Crystal record: Ca5O4Se (C2/m)

This crystal was modelled from Ca5S4Se (C2/m) by replacing S by O.

VASP relaxed the cell in r2SCAN, with PBE PAW potentials (O, Ca_sv, Se), a 520 eV cutoff, Gaussian smearing of 0.02 eV. That geometry also served for G0W0@r2SCAN (VASP). A copy was also relaxed with PBEsol (VASP) and the machine-learned potential SevenNet-l3i5.

Computing times, on virtual CPUs of a shared AMD EPYC server
Method | k-points | One run
r2SCAN (VASP) | 7×7×7 | not given
r2SCAN (GPAW) | 7×7×7 | 77 min on 8 CPUs
PBEsol (VASP) | 7×7×7 | not given
HSE06 (VASP) | 4×4×4 | not given
G0W0@r2SCAN (VASP) | 3×3×3 | not given
evGW0@r2SCAN (VASP) | 3×3×3 | not given
SevenNet-l3i5 | n/a | under 1 s on 1 CPU
One run is the wall time to compute the 10-atom cell from scratch, at fixed geometry with those k-points, plus any analysis of its bands, orbitals and charges, which differs between methods. Semilocal runs correct the energies, forces and stresses of HSE06 (VASP) for a coarse k-mesh, and a single run's time leaves them out.

The G0W0@r2SCAN gap is rough, as its basis and k-mesh aren't fully converged.

The crystal is monoclinic (C2/m). Its primitive cell in POSCAR format:
Ca5O4Se
1.0
0 -3.5107 0
2.7985 1.7554 5.0168
-6.5009 1.7554 5.5257
O Ca Se
4 5 1
Direct
0.8239 0.8943 0.7535
0.1761 0.1057 0.2465
0.6033 0.2984 0.9082
0.3967 0.7016 0.0918
0 0 0
0.7877 0.4023 0.1732
0.2123 0.5977 0.8268
0.5934 0.8504 0.3365
0.4066 0.1496 0.6635
0 0.5 0.5

At 0 K, SevenNet-l3i5 finds no imaginary vibration in a supercell of 40 atoms.

Property | r2SCAN | G0W0@r2SCAN | PBEsol | SevenNet-l3i5
Band gap (eV) | 2.30 | 3.57 | 1.72 | n/a
Formation energy (eV/atom) | −2.910 | n/a | −2.726 | −2.640
Volume per atom (Å³) | 16.88 | n/a | 16.47 | 17.31
Bulk modulus (GPa) | n/a | n/a | n/a | 57

In r2SCAN the gap is direct; the valence edge is mainly Se p. The self-consistent evGW0@r2SCAN in the program VASP gives a band gap of 3.66 eV.